Computed properties of Ta3Zn (Pm-3n)

This crystal was modelled from Ta3Au (Pm-3n) by replacing Au by Zn.

VASP relaxed the cell in PBEsol, with PBE PAW potentials (Zn, Ta_pv), a 450 eV cutoff, Gaussian smearing of 0.1 eV. A copy was also relaxed with the hybrid HSE06 (VASP), the machine-learned potential PET-MAD-S 1.6 and LDA (Quantum ESPRESSO).

Computing times, on virtual CPUs of a shared AMD EPYC server
Method | k-points | One run
PBEsol (VASP) | 7×7×7 | not given
LDA (Quantum ESPRESSO) | 7×7×7 | 88 s on 4 CPUs
r2SCAN (VASP) | 7×7×7 | not given
OFR2 (VASP) | 7×7×7 | not given
HSE06 (VASP) | 6×6×6 | not given
PET-MAD-S 1.6 | n/a | under 1 s on 1 CPU
One run is the wall time to compute the 8-atom cell from scratch, at fixed geometry with those k-points, plus any analysis of its bands, orbitals and charges, which differs between methods. HSE06 (VASP) takes its exact exchange from every second k-point along each axis.

PBEsol: This metal's shear constants change too much with the k-mesh or smearing to give. HSE06 tends to make a metal's bands too wide and its moments too large, so a GGA is often nearer to measurement. The density of states is a broadened average over interpolated bands, and can be 20% or more from the value at the Fermi level itself.

Formation energy (eV/atom): PBEsol gives 0.089, HSE06 gives 0.093, PET-MAD-S 1.6 gives 0.024, LDA gives 0.076
Volume per atom (Å³): PBEsol gives 16.73, HSE06 gives 17.01, PET-MAD-S 1.6 gives 16.91, LDA gives 16.23
Bulk modulus (GPa): PBEsol gives 193, PET-MAD-S 1.6 gives 159
Density of states at E_F (states/eV per atom): PBEsol gives 1.28, HSE06 gives 0.75, LDA gives 1.23

It has no band gap in PBEsol, and the states at the Fermi level are mainly Ta d. It has none in HSE06 either.

At 0 K, PBEsol finds no imaginary vibration at the zone centre. In PBEsol it is unstable against its elements.

{"space_group": "Pm-3n (No. 223)", "abc_angstrom": [5.115, 5.115, 5.115], "angles": [90, 90, 90], "sites": [["Ta", "6c", 0, 0.5, 0.25], ["Zn", "2a", 0, 0, 0]]}